Relaxed structures: MoCuAl2

In MoCuAl2, every Cu atom was replaced by Ti, Co, Ni or Pt. Each began in the structure of MoCuAl2, and the atoms and the lattice relaxed within its symmetry.

MoCuAl2 (P4/mmm), spin-polarized, relaxed in MS2 (VASP):
{"group": "P4/mmm", "cell": {"a": 3.982, "c": 3.494}, "sites": [["Al", "2e", 0, 0.5, 0.5], ["Cu", "1c", 0.5, 0.5, 0], ["Mo", "1a", 0, 0, 0]]}

MoCuAl2 (P4/mmm), spin-polarized, relaxed in TM (VASP):
{"group": "P4/mmm", "cell": {"a": 3.968, "c": 3.507}, "sites": [["Al", "2e", 0, 0.5, 0.5], ["Cu", "1c", 0.5, 0.5, 0], ["Mo", "1a", 0, 0, 0]]}

MoCuAl2 (P4/mmm), spin-polarized, relaxed in HISS (our DFT code):
{"group": "P4/mmm", "cell": {"a": 4.012, "c": 3.456}, "sites": [["Al", "2e", 0, 0.5, 0.5], ["Cu", "1c", 0.5, 0.5, 0], ["Mo", "1a", 0, 0, 0]]}

MoCuAl2 (P4/mmm), spin-polarized, relaxed in optB88-vdW (SIESTA):
{"group": "P4/mmm", "cell": {"a": 4.037, "c": 3.53}, "sites": [["Al", "2e", 0, 0.5, 0.5], ["Cu", "1c", 0.5, 0.5, 0], ["Mo", "1a", 0, 0, 0]]}

MoTiAl2 (P4/mmm), relaxed in r2SCAN (our DFT code):
{"group": "P4/mmm", "cell": {"a": 3.831, "c": 4.191}, "sites": [["Al", "2e", 0, 0.5, 0.5], ["Mo", "1a", 0, 0, 0], ["Ti", "1c", 0.5, 0.5, 0]]}

MoTiAl2 (P4/mmm), relaxed in PBEsol (our DFT code):
{"group": "P4/mmm", "cell": {"a": 3.814, "c": 4.167}, "sites": [["Al", "2e", 0, 0.5, 0.5], ["Mo", "1a", 0, 0, 0], ["Ti", "1c", 0.5, 0.5, 0]]}

MoTiAl2 (P4/mmm), relaxed in MS2 (VASP):
{"group": "P4/mmm", "cell": {"a": 3.829, "c": 4.19}, "sites": [["Al", "2e", 0, 0.5, 0.5], ["Mo", "1a", 0, 0, 0], ["Ti", "1c", 0.5, 0.5, 0]]}

MoTiAl2 (P4/mmm), relaxed in TM (VASP):
{"group": "P4/mmm", "cell": {"a": 3.829, "c": 4.17}, "sites": [["Al", "2e", 0, 0.5, 0.5], ["Mo", "1a", 0, 0, 0], ["Ti", "1c", 0.5, 0.5, 0]]}

MoTiAl2 (P4/mmm), relaxed in HISS (our DFT code):
{"group": "P4/mmm", "cell": {"a": 3.815, "c": 4.175}, "sites": [["Al", "2e", 0, 0.5, 0.5], ["Mo", "1a", 0, 0, 0], ["Ti", "1c", 0.5, 0.5, 0]]}

MoTiAl2 (P4/mmm), relaxed in HSE06 (our DFT code):
{"group": "P4/mmm", "cell": {"a": 3.823, "c": 4.181}, "sites": [["Al", "2e", 0, 0.5, 0.5], ["Mo", "1a", 0, 0, 0], ["Ti", "1c", 0.5, 0.5, 0]]}

MoTiAl2 (P4/mmm), relaxed in optB88-vdW (SIESTA):
{"group": "P4/mmm", "cell": {"a": 3.86, "c": 4.236}, "sites": [["Al", "2e", 0, 0.5, 0.5], ["Mo", "1a", 0, 0, 0], ["Ti", "1c", 0.5, 0.5, 0]]}

MoCoAl2 (P4/mmm), not the ground state, relaxed in r2SCAN (our DFT code) (doubtful):
{"group": "P4/mmm", "cell": {"a": 3.863, "c": 3.593}, "sites": [["Al", "2e", 0, 0.5, 0.5], ["Co", "1c", 0.5, 0.5, 0], ["Mo", "1a", 0, 0, 0]]}

MoCoAl2 (P4/mmm), not the ground state, relaxed in PBEsol (our DFT code) (doubtful):
{"group": "P4/mmm", "cell": {"a": 3.854, "c": 3.581}, "sites": [["Al", "2e", 0, 0.5, 0.5], ["Co", "1c", 0.5, 0.5, 0], ["Mo", "1a", 0, 0, 0]]}

MoCoAl2 (P4/mmm), not the ground state, relaxed in MS2 (VASP) (doubtful):
{"group": "P4/mmm", "cell": {"a": 3.863, "c": 3.58}, "sites": [["Al", "2e", 0, 0.5, 0.5], ["Co", "1c", 0.5, 0.5, 0], ["Mo", "1a", 0, 0, 0]]}

MoCoAl2 (P4/mmm), not the ground state, relaxed in TM (VASP) (doubtful):
{"group": "P4/mmm", "cell": {"a": 3.852, "c": 3.594}, "sites": [["Al", "2e", 0, 0.5, 0.5], ["Co", "1c", 0.5, 0.5, 0], ["Mo", "1a", 0, 0, 0]]}

MoCoAl2 (P4/mmm), not the ground state, relaxed in HISS (our DFT code) (doubtful):
{"group": "P4/mmm", "cell": {"a": 3.878, "c": 3.494}, "sites": [["Al", "2e", 0, 0.5, 0.5], ["Co", "1c", 0.5, 0.5, 0], ["Mo", "1a", 0, 0, 0]]}

MoCoAl2 (P4/mmm), not the ground state, relaxed in HSE06 (our DFT code) (doubtful):
{"group": "P4/mmm", "cell": {"a": 3.885, "c": 3.514}, "sites": [["Al", "2e", 0, 0.5, 0.5], ["Co", "1c", 0.5, 0.5, 0], ["Mo", "1a", 0, 0, 0]]}

MoCoAl2 (P4/mmm), not the ground state, relaxed in optB88-vdW (SIESTA) (doubtful):
{"group": "P4/mmm", "cell": {"a": 3.906, "c": 3.625}, "sites": [["Al", "2e", 0, 0.5, 0.5], ["Co", "1c", 0.5, 0.5, 0], ["Mo", "1a", 0, 0, 0]]}

MoNiAl2 (P4/mmm), unstable to distortion according to a learned potential, relaxed in PBEsol (our DFT code):
{"group": "P4/mmm", "cell": {"a": 3.912, "c": 3.501}, "sites": [["Al", "2e", 0, 0.5, 0.5], ["Mo", "1a", 0, 0, 0], ["Ni", "1c", 0.5, 0.5, 0]]}

MoNiAl2 (P4/mmm), unstable to distortion according to a learned potential, relaxed in MS2 (VASP):
{"group": "P4/mmm", "cell": {"a": 3.915, "c": 3.514}, "sites": [["Al", "2e", 0, 0.5, 0.5], ["Mo", "1a", 0, 0, 0], ["Ni", "1c", 0.5, 0.5, 0]]}

MoNiAl2 (P4/mmm), unstable to distortion according to a learned potential, relaxed in TM (VASP):
{"group": "P4/mmm", "cell": {"a": 3.904, "c": 3.52}, "sites": [["Al", "2e", 0, 0.5, 0.5], ["Mo", "1a", 0, 0, 0], ["Ni", "1c", 0.5, 0.5, 0]]}

MoNiAl2 (P4/mmm), unstable to distortion according to a learned potential, relaxed in HISS (our DFT code):
{"group": "P4/mmm", "cell": {"a": 3.92, "c": 3.462}, "sites": [["Al", "2e", 0, 0.5, 0.5], ["Mo", "1a", 0, 0, 0], ["Ni", "1c", 0.5, 0.5, 0]]}

MoNiAl2 (P4/mmm), unstable to distortion according to a learned potential, relaxed in HSE06 (our DFT code):
{"group": "P4/mmm", "cell": {"a": 3.929, "c": 3.482}, "sites": [["Al", "2e", 0, 0.5, 0.5], ["Mo", "1a", 0, 0, 0], ["Ni", "1c", 0.5, 0.5, 0]]}

MoNiAl2 (P4/mmm), unstable to distortion according to a learned potential, relaxed in optB88-vdW (SIESTA):
{"group": "P4/mmm", "cell": {"a": 3.968, "c": 3.539}, "sites": [["Al", "2e", 0, 0.5, 0.5], ["Mo", "1a", 0, 0, 0], ["Ni", "1c", 0.5, 0.5, 0]]}

MoPtAl2 (P4/mmm), relaxed in r2SCAN (our DFT code):
{"group": "P4/mmm", "cell": {"a": 4.168, "c": 3.359}, "sites": [["Al", "2e", 0, 0.5, 0.5], ["Mo", "1a", 0, 0, 0], ["Pt", "1c", 0.5, 0.5, 0]]}

MoPtAl2 (P4/mmm), relaxed in LDA (VASP):
{"group": "P4/mmm", "cell": {"a": 4.158, "c": 3.287}, "sites": [["Al", "2e", 0, 0.5, 0.5], ["Mo", "1a", 0, 0, 0], ["Pt", "1c", 0.5, 0.5, 0]]}

MoPtAl2 (P4/mmm), relaxed in MS2 (VASP):
{"group": "P4/mmm", "cell": {"a": 4.173, "c": 3.326}, "sites": [["Al", "2e", 0, 0.5, 0.5], ["Mo", "1a", 0, 0, 0], ["Pt", "1c", 0.5, 0.5, 0]]}

MoPtAl2 (P4/mmm), relaxed in TM (VASP):
{"group": "P4/mmm", "cell": {"a": 4.181, "c": 3.307}, "sites": [["Al", "2e", 0, 0.5, 0.5], ["Mo", "1a", 0, 0, 0], ["Pt", "1c", 0.5, 0.5, 0]]}

MoPtAl2 (P4/mmm), relaxed in HISS (our DFT code):
{"group": "P4/mmm", "cell": {"a": 4.063, "c": 3.507}, "sites": [["Al", "2e", 0, 0.5, 0.5], ["Mo", "1a", 0, 0, 0], ["Pt", "1c", 0.5, 0.5, 0]]}

MoPtAl2 (P4/mmm), relaxed in HSE06 (our DFT code):
{"group": "P4/mmm", "cell": {"a": 4.079, "c": 3.506}, "sites": [["Al", "2e", 0, 0.5, 0.5], ["Mo", "1a", 0, 0, 0], ["Pt", "1c", 0.5, 0.5, 0]]}

MoPtAl2 (P4/mmm), relaxed in optB88-vdW (SIESTA):
{"group": "P4/mmm", "cell": {"a": 4.223, "c": 3.39}, "sites": [["Al", "2e", 0, 0.5, 0.5], ["Mo", "1a", 0, 0, 0], ["Pt", "1c", 0.5, 0.5, 0]]}

MoPtAl2 (P4/mmm), held on the lattice of MoCuAl2, relaxed in r2SCAN (our DFT code):
{"group": "P4/mmm", "cell": {"a": 3.996, "c": 3.497}, "sites": [["Al", "2e", 0, 0.5, 0.5], ["Mo", "1a", 0, 0, 0], ["Pt", "1c", 0.5, 0.5, 0]]}

MoPtAl2 (P4/mmm), held on the lattice of MoCuAl2, relaxed in PBEsol (our DFT code):
{"group": "P4/mmm", "cell": {"a": 3.973, "c": 3.495}, "sites": [["Al", "2e", 0, 0.5, 0.5], ["Mo", "1a", 0, 0, 0], ["Pt", "1c", 0.5, 0.5, 0]]}

MoPtAl2 (P4/mmm), held on the lattice of MoCuAl2, relaxed in MS2 (VASP):
{"group": "P4/mmm", "cell": {"a": 3.982, "c": 3.494}, "sites": [["Al", "2e", 0, 0.5, 0.5], ["Mo", "1a", 0, 0, 0], ["Pt", "1c", 0.5, 0.5, 0]]}

MoPtAl2 (P4/mmm), held on the lattice of MoCuAl2, relaxed in TM (VASP):
{"group": "P4/mmm", "cell": {"a": 3.968, "c": 3.508}, "sites": [["Al", "2e", 0, 0.5, 0.5], ["Mo", "1a", 0, 0, 0], ["Pt", "1c", 0.5, 0.5, 0]]}

MoPtAl2 (P4/mmm), held on the lattice of MoCuAl2, relaxed in HISS (our DFT code):
{"group": "P4/mmm", "cell": {"a": 4.012, "c": 3.456}, "sites": [["Al", "2e", 0, 0.5, 0.5], ["Mo", "1a", 0, 0, 0], ["Pt", "1c", 0.5, 0.5, 0]]}

MoPtAl2 (P4/mmm), held on the lattice of MoCuAl2, relaxed in HSE06 (our DFT code):
{"group": "P4/mmm", "cell": {"a": 4.02, "c": 3.469}, "sites": [["Al", "2e", 0, 0.5, 0.5], ["Mo", "1a", 0, 0, 0], ["Pt", "1c", 0.5, 0.5, 0]]}

MoPtAl2 (P4/mmm), held on the lattice of MoCuAl2, relaxed in optB88-vdW (SIESTA):
{"group": "P4/mmm", "cell": {"a": 4.037, "c": 3.53}, "sites": [["Al", "2e", 0, 0.5, 0.5], ["Mo", "1a", 0, 0, 0], ["Pt", "1c", 0.5, 0.5, 0]]}
